Computed properties of Zn3ScAlS6 (R3m)

This crystal was built from Zn3GaAlO6 (R3m; itself made from Zn3InGaO6 by substitution) by replacing O by S, then replacing Ga by Sc.

Method
We optimised the atoms and lattice with plane-wave r2SCAN+D3(BJ), keeping the symmetry. For comparison we relaxed it with the hybrid HSE06+D3(BJ) and rVV10.

Computing times, on virtual CPUs of a shared AMD EPYC server
Method | k-points | One run
r2SCAN+D3(BJ) | 8×8×8 | 2.4 min on 1 CPU
rVV10 | 8×8×8 | 95 s on 1 CPU
r2SCAN+D3(BJ)-ATM | 8×8×8 | 62 s on 1 CPU
HISS | 5×5×5 | 46 s on 4 CPUs
HSE06+D3(BJ) | 4×4×4 | 66 s on 2 CPUs
One run is the wall time to compute the 11-atom cell from scratch, at fixed geometry with those k-points, plus any analysis of its bands, orbitals and charges, which differs between methods. Semilocal runs correct the energies, forces and stresses of HSE06+D3(BJ) for a coarse k-mesh, and a single run's time leaves them out.

A machine-learned potential finds that this structure, once disturbed, distorts and gains at least 83 meV per atom. The formation energy's elemental references include the S8 molecule. HSE06+D3(BJ): In tests on layered crystals, this functional made a layer's own lattice about 1% too small, and put the layers about 3% too close. The HSE06+D3(BJ) k-mesh is coarse, which can put its gap about 0.1 eV off.

Structure
The crystal is trigonal (R3m). Its primitive cell in extended XYZ format, in Å:
11
Lattice="-3.7952 0 0 1.8976 -3.2868 0 1.8976 1.0956 17.5298" pbc="T T T"
S 0 0 4.356
S 0 -2.191 13.234
S 0 -2.191 7.49
S 0 0 10.809
S 0 0 16.359
S 0 -2.191 1.247
Al 0 -2.191 17.524
Zn 0 -2.191 3.526
Zn 0 0 13.984
Zn 0 0 6.635
Sc 0 -2.191 10.015

Stability
At 0 K, r2SCAN+D3(BJ) finds no imaginary vibration at the zone centre, though the machine-learned potential PET-OMAD-S+D3(BJ) finds it unstable, with imaginary vibration in a supercell of 44 atoms (down to 62i cm⁻¹).

Properties
Method | Band gap (eV) | Formation energy (eV/atom) | Volume per atom (Å³) | Bulk modulus (GPa)
r2SCAN+D3(BJ) | 0.33 | −1.213 | 19.88 | n/a
HSE06+D3(BJ) | 1.20 | −1.224 | 19.60 | n/a
rVV10 | 0.24 | −1.105 | 20.81 | 66

In r2SCAN+D3(BJ) the gap is indirect; the valence edge is mainly S p; the conduction edge is mainly Sc d.